Relaxed structures: HfZrS2Te2

One point defect at a time was put into HfZrS2Te2: S vacancy (next to 2 Hf and 1 Zr); Zr vacancy; H interstitial. The perfect cell has 24 atoms. Its lattice was held, and the atoms relaxed.

HfZrS2Te2 (Pm), relaxed in r2SCAN+D3(BJ) (VASP):
{"group": "Pm", "cell": {"a": 6.357, "b": 3.807, "c": 6.595, "beta": 90.01}, "sites": [["Hf", "1b", 0.0301, 0.5, 0.5006], ["S", "1a", 0.232, 0, 0.3389], ["S", "1b", 0.2352, 0.5, 0.8277], ["Te", "1a", 0.7349, 0, 0.6657], ["Te", "1b", 0.7351, 0.5, 0.1676], ["Zr", "1a", 0.0327, 0, 0.9995]]}

HfZrS2Te2 (Pm), relaxed in rev-vdW-DF2 (VASP):
{"group": "Pm", "cell": {"a": 6.339, "b": 3.777, "c": 6.546, "beta": 90.02}, "sites": [["Hf", "1b", 0.031, 0.5, 0.5006], ["S", "1a", 0.2377, 0, 0.3383], ["S", "1b", 0.2407, 0.5, 0.8283], ["Te", "1a", 0.7289, 0, 0.6658], ["Te", "1b", 0.729, 0.5, 0.1675], ["Zr", "1a", 0.0327, 0, 0.9995]]}

A neutral S vacancy (next to 2 Hf and 1 Zr) in HfZrS2Te2 (Pm), 24-atom cell, relaxed in r2SCAN+D3(BJ) (VASP):
23
Lattice="-6.5941 0 -6.3566 6.5955 0 -6.3578 0.0007 -7.6131 -6.3572" pbc="T T T"
Te 1.09 -5.717 -14.386
Hf -3.095 -5.406 -12.686
Hf 3.224 -5.751 -12.492
Zr 0.082 -3.729 -12.481
S 5.435 -5.756 -11.192
S -1.142 -5.654 -11.203
S -4.301 -3.808 -11.176
S 2.294 -3.805 -11.176
S -1.159 -1.857 -11.192
Te 4.233 0 -8.166
Te -2.123 -3.933 -8.122
Te 4.472 -3.68 -8.122
Te 1.153 -5.77 -7.951
Te 1.09 -1.896 -8.029
Te -5.441 -1.843 -7.951
Te -2.281 0 -7.936
Hf -3.095 -2.207 -6.329
Zr 6.23 0 -6.327
Zr 0.082 -3.884 -6.123
Hf 3.223 -1.862 -6.135
Zr -0.034 0 -6.125
S -1.142 -1.959 -4.846
S 2.187 0 -4.797

A neutral S vacancy (next to 2 Hf and 1 Zr) in HfZrS2Te2 (Pm), 24-atom cell, relaxed in rev-vdW-DF2 (VASP):
23
Lattice="-6.5443 0 -6.3374 6.5471 0 -6.3401 0.0014 -7.5546 -6.3388" pbc="T T T"
Te 1.089 -5.673 -14.378
Hf -3.081 -5.388 -12.638
Hf 3.204 -5.702 -12.445
Zr 0.079 -3.693 -12.445
S 5.407 -5.714 -11.123
S -1.125 -5.614 -11.139
S -4.276 -3.784 -11.105
S 2.27 -3.77 -11.106
S -1.138 -1.841 -11.122
Te 4.209 0 -8.166
Te -2.113 -3.893 -8.12
Te 4.433 -3.662 -8.121
Te 1.133 -5.717 -7.982
Te 1.087 -1.881 -8.039
Te -5.412 -1.838 -7.981
Te -2.253 0 -7.968
Hf -3.082 -2.167 -6.299
Zr 6.202 0 -6.308
Zr 0.078 -3.862 -6.106
Hf 3.202 -1.853 -6.106
Zr -0.028 0 -6.108
S -1.126 -1.941 -4.8
S 2.164 0 -4.744

A neutral Zr vacancy in HfZrS2Te2 (Pm), 24-atom cell, relaxed in r2SCAN+D3(BJ) (VASP):
23
Lattice="-6.5941 0 -6.3566 6.5955 0 -6.3578 0.0007 -7.6131 -6.3572" pbc="T T T"
Te 1.171 -5.736 -14.45
Hf -3.365 -5.783 -12.466
Hf 3.395 -5.714 -12.455
Zr -0.053 -3.773 -12.433
S -4.376 -3.811 -11.257
S 2.218 -3.802 -11.258
S -1.141 -5.748 -11.239
S 5.439 -5.611 -11.212
S -1.156 -2.002 -11.211
Te 1.139 -5.534 -8.102
Te -2.24 -3.782 -8.069
Te 4.355 -3.831 -8.069
Te -5.456 -2.079 -8.102
Te 1.17 -1.877 -8.093
Te -2.203 0 -8.073
Te 4.419 0 -8.042
Zr -0.054 -3.84 -6.076
Hf 3.395 -1.899 -6.098
Hf -3.366 -1.83 -6.109
Zr 0.002 0 -6.14
S -1.142 -1.865 -4.882
S -4.357 0 -4.918
S 2.233 0 -4.883

A neutral Zr vacancy in HfZrS2Te2 (Pm), 24-atom cell, relaxed in rev-vdW-DF2 (VASP):
23
Lattice="-6.5443 0 -6.3374 6.5471 0 -6.3401 0.0014 -7.5546 -6.3388" pbc="T T T"
Te 1.145 -5.673 -14.44
Hf -3.333 -5.736 -12.418
Hf 3.367 -5.668 -12.429
Zr -0.049 -3.742 -12.408
S -1.12 -5.702 -11.175
S 5.407 -5.588 -11.162
S -4.347 -3.778 -11.19
S 2.198 -3.776 -11.191
S -1.138 -1.967 -11.161
Te 1.106 -5.569 -8.09
Te 4.321 -3.812 -8.082
Te -2.225 -3.742 -8.081
Te -5.44 -1.986 -8.088
Te 1.144 -1.881 -8.102
Te -2.187 0 -8.081
Te 4.43 0 -8.054
Zr -0.05 -3.813 -6.069
Hf 3.366 -1.887 -6.09
Hf -3.334 -1.819 -6.079
Zr 0.015 0 -6.132
S -1.121 -1.852 -4.836
S -4.324 0 -4.848
S 2.217 0 -4.843

A neutral H interstitial in HfZrS2Te2 (Pm), 24-atom cell, relaxed in r2SCAN+D3(BJ) (VASP):
25
Lattice="-6.5941 0 -6.3566 6.5955 0 -6.3578 0.0007 -7.6131 -6.3572" pbc="T T T"
Te 1.159 -5.901 -14.459
H 0.95 -3.883 -14.31
Zr -0.023 -3.883 -12.57
Hf -3.292 -5.792 -12.519
Hf 3.354 -5.791 -12.507
Zr -0.006 -0.12 -12.495
S 2.214 -3.883 -11.292
S -1.158 -5.755 -11.202
S 5.472 -5.794 -11.203
S -4.366 -3.883 -11.23
S -1.158 -2.01 -11.202
Te 4.376 -3.883 -8.065
Te -5.437 -1.865 -8.102
Te 1.108 -5.792 -8.045
Te -2.209 -3.883 -8.044
Te 1.108 -1.974 -8.045
Te -2.194 -0.072 -8.038
Te 4.401 -0.08 -8.039
Zr 0.018 -3.883 -6.167
Hf 3.302 -1.974 -6.163
Hf -3.242 -1.974 -6.15
Zr -0.006 -0.032 -6.138
S -4.356 -0.084 -4.876
S 2.239 -0.069 -4.877
S -1.123 -1.972 -4.845

A neutral H interstitial in HfZrS2Te2 (Pm), 24-atom cell, relaxed in rev-vdW-DF2 (VASP):
25
Lattice="-6.5443 0 -6.3374 6.5471 0 -6.3401 0.0014 -7.5546 -6.3388" pbc="T T T"
Te 1.156 -5.877 -14.455
H 0.929 -3.853 -14.319
Hf -3.266 -5.747 -12.475
Hf 3.324 -5.746 -12.467
Zr -0.019 -3.853 -12.548
Zr -0.009 -0.109 -12.452
S -4.333 -3.853 -11.156
S 2.192 -3.853 -11.22
S -1.132 -5.706 -11.139
S 5.437 -5.746 -11.128
S -1.132 -1.999 -11.139
Te 1.099 -5.742 -8.058
Te -2.191 -3.853 -8.055
Te 4.341 -3.853 -8.08
Te 1.099 -1.964 -8.058
Te -5.391 -1.829 -8.115
Te 4.372 -0.079 -8.051
Te -2.174 -0.072 -8.049
Zr 0.014 -3.853 -6.139
Hf -3.223 -1.96 -6.127
Hf 3.278 -1.959 -6.138
Zr -0.01 -0.042 -6.113
S -1.11 -1.959 -4.788
S -4.325 -0.081 -4.823
S 2.221 -0.07 -4.824
